Relaxed structures: IrPtO4

Films of IrPtO4 with (100) faces were cut to different thicknesses. Each has the bulk's composition, and bare surfaces. The in-plane lattice was held at the bulk's, and all atoms relaxed.

The (100) surface of IrPtO4 (P-421m), 4.6 Å film, relaxed in PBE (VASP):
12
Lattice="4.5709 0 0 0 6.3953 0 0 0 17.0599" pbc="T T F"
O 3.12 5.559 6.41
O 3.11 2.483 6.454
Pt 2.349 0.795 7.302
Ir 2.483 4.029 7.411
O 1.349 5.555 7.976
O 1.3 2.432 8.051
O 3.586 3.964 9.009
O 3.635 0.841 9.084
Ir 0.198 2.366 9.649
Pt 0.064 5.6 9.758
O 0.835 0.836 10.65
O 0.825 3.912 10.606

The (100) surface of IrPtO4 (P-421m), 6.9 Å film, relaxed in PBE (VASP):
18
Lattice="4.5709 0 0 0 6.3953 0 0 0 19.3453" pbc="T T F"
O 2.737 2.465 6.318
O 2.769 5.541 6.323
Pt 2.081 0.806 7.255
Ir 2.272 3.999 7.393
O 1.295 2.413 8.207
O 1.295 5.584 8.156
O 3.728 0.819 8.764
O 3.616 3.968 8.819
Ir 0 2.375 9.673
Pt 0 5.617 9.673
O 0.955 3.968 10.527
O 0.843 0.819 10.581
O 3.276 2.413 11.138
O 3.276 5.584 11.19
Ir 2.299 3.999 11.953
Pt 2.49 0.806 12.091
O 1.834 2.465 13.027
O 1.802 5.541 13.022

The (100) surface of IrPtO4 (P-421m), 9.1 Å film, relaxed in PBE (VASP):
24
Lattice="4.5709 0 0 0 6.3953 0 0 0 21.6308" pbc="T T F"
O 2.792 2.449 6.314
O 2.848 5.542 6.329
Pt 2.222 0.795 7.313
Ir 2.372 3.985 7.398
O 1.478 5.571 8.239
O 1.457 2.412 8.281
O 3.905 0.817 8.697
O 3.86 3.981 8.678
Ir 0.081 2.391 9.677
Pt 0.102 5.603 9.679
O 0.914 3.972 10.627
O 0.823 0.815 10.687
O 3.108 5.581 10.944
O 3.2 2.424 11.004
Pt 2.387 0.792 11.952
Ir 2.366 4.004 11.954
O 1.62 5.578 12.934
O 1.575 2.414 12.952
O 3.763 0.824 13.392
O 3.743 3.983 13.35
Ir 0.087 2.41 14.233
Pt 4.508 5.6 14.317
O 0.563 0.853 15.302
O 0.507 3.946 15.317
